Relaxed structures: Zr3Mo3C4

In Zr3Mo3C4, every Mo atom was replaced by Ti or Nb. Each began in the structure of Zr3Mo3C4, and the atoms and the lattice relaxed within its symmetry.

Zr3Mo3C4 (C2), relaxed in PBEsol (our DFT code):
{"group": "C2", "cell": {"a": 9.407, "b": 5.467, "c": 5.958, "beta": 121.67}, "sites": [["C", "4c", 0.0779, 0.7516, 0.2605], ["C", "4c", 0.1028, 0.2527, 0.7801], ["Mo", "2b", 0, 0.5635, 0.5], ["Mo", "4c", 0.1592, 0.9122, 0.9955], ["Zr", "2a", 0, 0.4242, 0], ["Zr", "4c", 0.1644, 0.0896, 0.4958]]}

Zr3Mo3C4 (C2), relaxed in AM05 (VASP):
{"group": "C2", "cell": {"a": 9.389, "b": 5.458, "c": 5.951, "beta": 121.66}, "sites": [["C", "4c", 0.0776, 0.7517, 0.2597], ["C", "4c", 0.1029, 0.2529, 0.7798], ["Mo", "2b", 0, 0.5634, 0.5], ["Mo", "4c", 0.1593, 0.9122, 0.9954], ["Zr", "2a", 0, 0.424, 0], ["Zr", "4c", 0.1644, 0.0895, 0.4956]]}

Zr3Mo3C4 (C2), relaxed in optPBE-vdW (VASP):
{"group": "C2", "cell": {"a": 9.526, "b": 5.542, "c": 6.036, "beta": 121.76}, "sites": [["C", "4c", 0.0778, 0.7516, 0.2621], ["C", "4c", 0.1029, 0.2522, 0.781], ["Mo", "2b", 0, 0.562, 0.5], ["Mo", "4c", 0.159, 0.9134, 0.9946], ["Zr", "2a", 0, 0.425, 0], ["Zr", "4c", 0.1647, 0.0893, 0.4962]]}

Zr3Mo3C4 (C2), relaxed in r2SCAN+D3(BJ)-ATM (our DFT code):
{"group": "C2", "cell": {"a": 9.452, "b": 5.5, "c": 5.996, "beta": 121.71}, "sites": [["C", "4c", 0.0771, 0.7516, 0.2619], ["C", "4c", 0.1033, 0.2522, 0.7811], ["Mo", "2b", 0, 0.5611, 0.5], ["Mo", "4c", 0.159, 0.9136, 0.9943], ["Zr", "2a", 0, 0.4251, 0], ["Zr", "4c", 0.1648, 0.0895, 0.4956]]}

Zr3Mo3C4 (C2), relaxed in HSE06 (our DFT code):
{"group": "C2", "cell": {"a": 9.423, "b": 5.483, "c": 5.972, "beta": 121.84}, "sites": [["C", "4c", 0.077, 0.7516, 0.2619], ["C", "4c", 0.103, 0.2522, 0.7812], ["Mo", "2b", 0, 0.5592, 0.5], ["Mo", "4c", 0.1586, 0.9147, 0.9937], ["Zr", "2a", 0, 0.4265, 0], ["Zr", "4c", 0.1643, 0.0887, 0.4948]]}

Zr3Ti3C4 (C2), relaxed in PBEsol (our DFT code):
{"group": "C2", "cell": {"a": 9.451, "b": 5.529, "c": 6.042, "beta": 121.68}, "sites": [["C", "4c", 0.0759, 0.7521, 0.2619], ["C", "4c", 0.1009, 0.2481, 0.7773], ["Ti", "2b", 0, 0.5643, 0.5], ["Ti", "4c", 0.1582, 0.9149, 0.0014], ["Zr", "2a", 0, 0.4228, 0], ["Zr", "4c", 0.165, 0.0914, 0.498]]}

Zr3Ti3C4 (C2), relaxed in optPBE-vdW (VASP):
{"group": "C2", "cell": {"a": 9.551, "b": 5.604, "c": 6.117, "beta": 121.66}, "sites": [["C", "4c", 0.0751, 0.7523, 0.2635], ["C", "4c", 0.1018, 0.2472, 0.7789], ["Ti", "2b", 0, 0.5631, 0.5], ["Ti", "4c", 0.158, 0.9157, 0.0017], ["Zr", "2a", 0, 0.423, 0], ["Zr", "4c", 0.1655, 0.0917, 0.4982]]}

Zr3Ti3C4 (C2), relaxed in r2SCAN+D3(BJ)-ATM (our DFT code):
{"group": "C2", "cell": {"a": 9.474, "b": 5.567, "c": 6.084, "beta": 121.62}, "sites": [["C", "4c", 0.074, 0.7525, 0.2633], ["C", "4c", 0.1023, 0.2467, 0.7792], ["Ti", "2b", 0, 0.562, 0.5], ["Ti", "4c", 0.1577, 0.9162, 0.0026], ["Zr", "2a", 0, 0.4231, 0], ["Zr", "4c", 0.1656, 0.0921, 0.4979]]}

Zr3Ti3C4 (C2), relaxed in HSE06 (our DFT code):
{"group": "C2", "cell": {"a": 9.461, "b": 5.548, "c": 6.071, "beta": 121.66}, "sites": [["C", "4c", 0.0747, 0.7524, 0.2624], ["C", "4c", 0.1018, 0.2474, 0.7789], ["Ti", "2b", 0, 0.5622, 0.5], ["Ti", "4c", 0.1574, 0.9155, 0.0029], ["Zr", "2a", 0, 0.4236, 0], ["Zr", "4c", 0.1651, 0.0919, 0.4984]]}

Zr3Nb3C4 (C2), relaxed in PBEsol (our DFT code):
{"group": "C2", "cell": {"a": 9.67, "b": 5.576, "c": 6.053, "beta": 122.2}, "sites": [["C", "4c", 0.0828, 0.7501, 0.2625], ["C", "4c", 0.0957, 0.2501, 0.7729], ["Nb", "2b", 0, 0.5718, 0.5], ["Nb", "4c", 0.1617, 0.9129, 0.0013], ["Zr", "2a", 0, 0.4234, 0], ["Zr", "4c", 0.1626, 0.0893, 0.4963]]}

Zr3Nb3C4 (C2), relaxed in AM05 (VASP):
{"group": "C2", "cell": {"a": 9.68, "b": 5.579, "c": 6.058, "beta": 122.19}, "sites": [["C", "4c", 0.0834, 0.75, 0.2626], ["C", "4c", 0.0949, 0.2501, 0.772], ["Nb", "2b", 0, 0.5721, 0.5], ["Nb", "4c", 0.1618, 0.9129, 0.0012], ["Zr", "2a", 0, 0.4236, 0], ["Zr", "4c", 0.1625, 0.0891, 0.4964]]}

Zr3Nb3C4 (C2), relaxed in optPBE-vdW (VASP):
{"group": "C2", "cell": {"a": 9.784, "b": 5.643, "c": 6.124, "beta": 122.23}, "sites": [["C", "4c", 0.0828, 0.75, 0.2637], ["C", "4c", 0.0963, 0.2499, 0.7741], ["Nb", "2b", 0, 0.5717, 0.5], ["Nb", "4c", 0.1616, 0.9133, 0.0015], ["Zr", "2a", 0, 0.4234, 0], ["Zr", "4c", 0.1627, 0.0893, 0.4962]]}

Zr3Nb3C4 (C2), relaxed in r2SCAN+D3(BJ)-ATM (our DFT code):
{"group": "C2", "cell": {"a": 9.721, "b": 5.606, "c": 6.095, "beta": 122.2}, "sites": [["C", "4c", 0.0825, 0.7498, 0.2638], ["C", "4c", 0.0965, 0.2497, 0.7742], ["Nb", "2b", 0, 0.5711, 0.5], ["Nb", "4c", 0.1616, 0.9134, 0.002], ["Zr", "2a", 0, 0.4237, 0], ["Zr", "4c", 0.1625, 0.0896, 0.4957]]}

Zr3Nb3C4 (C2), relaxed in HSE06 (our DFT code):
{"group": "C2", "cell": {"a": 9.7, "b": 5.587, "c": 6.076, "beta": 122.23}, "sites": [["C", "4c", 0.0826, 0.7497, 0.2635], ["C", "4c", 0.0966, 0.2502, 0.774], ["Nb", "2b", 0, 0.5706, 0.5], ["Nb", "4c", 0.1612, 0.9128, 0.0019], ["Zr", "2a", 0, 0.4243, 0], ["Zr", "4c", 0.1619, 0.0898, 0.4952]]}

Zr3Ti3C4 (C2), held on the lattice of Zr3Mo3C4, relaxed in r2SCAN (our DFT code):
{"group": "C2", "cell": {"a": 9.474, "b": 5.513, "c": 6.012, "beta": 121.75}, "sites": [["C", "4c", 0.0748, 0.7519, 0.263], ["C", "4c", 0.1026, 0.2475, 0.779], ["Ti", "2b", 0, 0.5636, 0.5], ["Ti", "4c", 0.1581, 0.9161, 0.0018], ["Zr", "2a", 0, 0.4215, 0], ["Zr", "4c", 0.1658, 0.0919, 0.4977]]}

Zr3Ti3C4 (C2), held on the lattice of Zr3Mo3C4, relaxed in PBEsol (our DFT code):
{"group": "C2", "cell": {"a": 9.407, "b": 5.467, "c": 5.959, "beta": 121.67}, "sites": [["C", "4c", 0.0759, 0.7519, 0.2609], ["C", "4c", 0.101, 0.2484, 0.7766], ["Ti", "2b", 0, 0.566, 0.5], ["Ti", "4c", 0.159, 0.915, 0.0007], ["Zr", "2a", 0, 0.421, 0], ["Zr", "4c", 0.1655, 0.0913, 0.4973]]}

Zr3Ti3C4 (C2), held on the lattice of Zr3Mo3C4, relaxed in optPBE-vdW (VASP):
{"group": "C2", "cell": {"a": 9.525, "b": 5.542, "c": 6.037, "beta": 121.76}, "sites": [["C", "4c", 0.0754, 0.7519, 0.2628], ["C", "4c", 0.102, 0.2478, 0.7784], ["Ti", "2b", 0, 0.5647, 0.5], ["Ti", "4c", 0.1585, 0.9159, 0.0012], ["Zr", "2a", 0, 0.4212, 0], ["Zr", "4c", 0.1658, 0.0915, 0.4978]]}

Zr3Ti3C4 (C2), held on the lattice of Zr3Mo3C4, relaxed in r2SCAN+D3(BJ)-ATM (our DFT code):
{"group": "C2", "cell": {"a": 9.453, "b": 5.5, "c": 5.997, "beta": 121.73}, "sites": [["C", "4c", 0.0746, 0.7519, 0.2627], ["C", "4c", 0.1026, 0.2474, 0.7787], ["Ti", "2b", 0, 0.5637, 0.5], ["Ti", "4c", 0.1582, 0.9163, 0.0018], ["Zr", "2a", 0, 0.4212, 0], ["Zr", "4c", 0.1659, 0.0919, 0.4975]]}

Zr3Ti3C4 (C2), held on the lattice of Zr3Mo3C4, relaxed in HSE06 (our DFT code):
{"group": "C2", "cell": {"a": 9.423, "b": 5.484, "c": 5.973, "beta": 121.85}, "sites": [["C", "4c", 0.0752, 0.7519, 0.262], ["C", "4c", 0.102, 0.248, 0.7785], ["Ti", "2b", 0, 0.564, 0.5], ["Ti", "4c", 0.1581, 0.9157, 0.0023], ["Zr", "2a", 0, 0.4217, 0], ["Zr", "4c", 0.1655, 0.0915, 0.4981]]}
